Computed properties of NaSi5Ge (Cmc21)

This crystal was modelled from NaSi6 (Cmcm) by replacing 16.7% of the Si by Ge in an ordered pattern.

The geometry is from PBEsol (420 eV cutoff) under symmetry constraints. Values from the machine-learned potential MACE-MPA-0 follow a separate relaxation.

Computing times, on virtual CPUs of a shared AMD EPYC server
Method | k-points | One run
PBEsol | 9×9×3 | 93 s on 1 CPU
r2SCAN | 9×9×3 | 90 s on 1 CPU
MACE-MPA-0 | n/a | under 1 s on 1 CPU
One run is the wall time to compute the 14-atom cell from scratch, at fixed geometry with those k-points, plus any analysis of its bands, orbitals and charges, which differs between methods.

PBEsol: This metal's shear constants change too much with the k-mesh or smearing to give. The density of states is a broadened average over interpolated bands, and can be 20% or more from the value at the Fermi level itself.

data_NaSi5Ge
_symmetry_space_group_name_H-M 'Cmc21'
_symmetry_Int_Tables_number 36
_cell_length_a 4.164
_cell_length_b 10.559
_cell_length_c 12.298
_cell_angle_alpha 90
_cell_angle_beta 90
_cell_angle_gamma 90
loop_
_atom_site_label
_atom_site_fract_x
_atom_site_fract_y
_atom_site_fract_z
Na1 0 0.2175 0.75
Ge1 0 0.0645 0.3452
Si1 0 0.0656 0.1488
Si2 0 0.2549 0.4554
Si3 0 0.2569 0.0485
Si4 0 0.4702 0.4072
Si5 0 0.4747 0.0949

Property | Method and value
Formation energy (eV/atom) | PBEsol gives 0.010, MACE-MPA-0 gives 0.010
Volume per atom (Å³) | PBEsol gives 19.31, MACE-MPA-0 gives 19.80
Bulk modulus (GPa) | MACE-MPA-0 gives 62
Density of states within 0.4 eV of E_F (states/eV per atom) | PBEsol gives 0.24

It has no band gap in PBEsol.

At 0 K, MACE-MPA-0 finds no imaginary vibration in a supercell of 56 atoms. Its PBEsol energy of mixing from NaSi6 and NaGe6 in the Cmcm structure is +8 meV/atom.